Relaxed structures: PF4I

In PF4I, every P atom was replaced by As or Sb. Each began in the structure of PF4I, and the atoms and the lattice relaxed within its symmetry.

AsF4I (P4/nmm), held on the lattice of PF4I, relaxed in PBE+D3(BJ) (VASP):
{"group": "P4/nmm", "origin": 2, "cell": {"a": 6.567, "c": 5.673}, "sites": [["As", "2a", 0.25, 0.75, 0], ["F", "8i", 0.0447, 0.75, 0.8066], ["I", "2c", 0.25, 0.25, 0.6883]]}
